Crystal record: CsRbGeBrCl3 (Imm2)

CsRbGeBrCl3 was derived from CsRbGeBr4 (I4mm) by replacing 75% of the Br by Cl in an ordered pattern.

HSE06: hybrid DFT (our DFT code), gave the structure
r2SCAN: meta-GGA DFT (our DFT code), relaxed for itself
PET-MAD-S 1.6: machine-learned potential, relaxed for itself
SCAN: meta-GGA DFT (GPAW), at the HSE06 geometry

Computing times, on virtual CPUs of a shared AMD EPYC server
Method | k-points | One run
HSE06 (our DFT code) | 5×5×5 | 49 s on 4 CPUs
r2SCAN (our DFT code) | 5×5×5 | 57 s on 1 CPU
SCAN (GPAW) | 5×5×5 | not given
HISS (our DFT code) | 3×3×3 | 76 s on 1 CPU
PET-MAD-S 1.6 | n/a | under 1 s on 1 CPU
One run is the wall time to compute the 7-atom cell from scratch, at fixed geometry with those k-points, plus any analysis of its bands, orbitals and charges, which differs between methods. Semilocal runs correct the energies, forces and stresses of HISS (our DFT code) for a coarse k-mesh, and a single run's time leaves them out.

A machine-learned potential finds that this structure, once disturbed, distorts and gains at least 10 meV per atom. The formation energy's elemental references include the Br2 molecule.

Property | Method and value
Band gap (eV) | HSE06 gives 1.95, r2SCAN gives 1.45, SCAN gives 1.49
Formation energy (eV/atom) | HSE06 gives −1.522, r2SCAN gives −1.649, PET-MAD-S 1.6 gives −1.658
Volume per atom (Å³) | HSE06 gives 35.26, r2SCAN gives 34.59, PET-MAD-S 1.6 gives 34.65
Harmonic-mean electron mass (m_e) | r2SCAN gives 0.183
Harmonic-mean hole mass (m_e) | r2SCAN gives 0.17

In HSE06 the gap is direct.

At 0 K, HSE06 finds it unstable, with imaginary vibration at the zone centre (down to 136i cm⁻¹).

The crystal is orthorhombic, Imm2 (No. 44), with a = 5.283 Å, b = 5.489 Å, c = 17.024 Å. Its sites are Ge 2a (0, 0, 0.6466); Cl 2a (0, 0, 0.4770), 2a (0, 0, 0.7942), 2b (0, 1/2, 0.1478); Br 2b (1/2, 0, 0.1473); Rb 2a (0, 0, 0.2856); Cs 2a (0, 0, 0.9965). Ge has 2 Br at 2.74 and 4 Cl at 2.51 to 2.89 Å.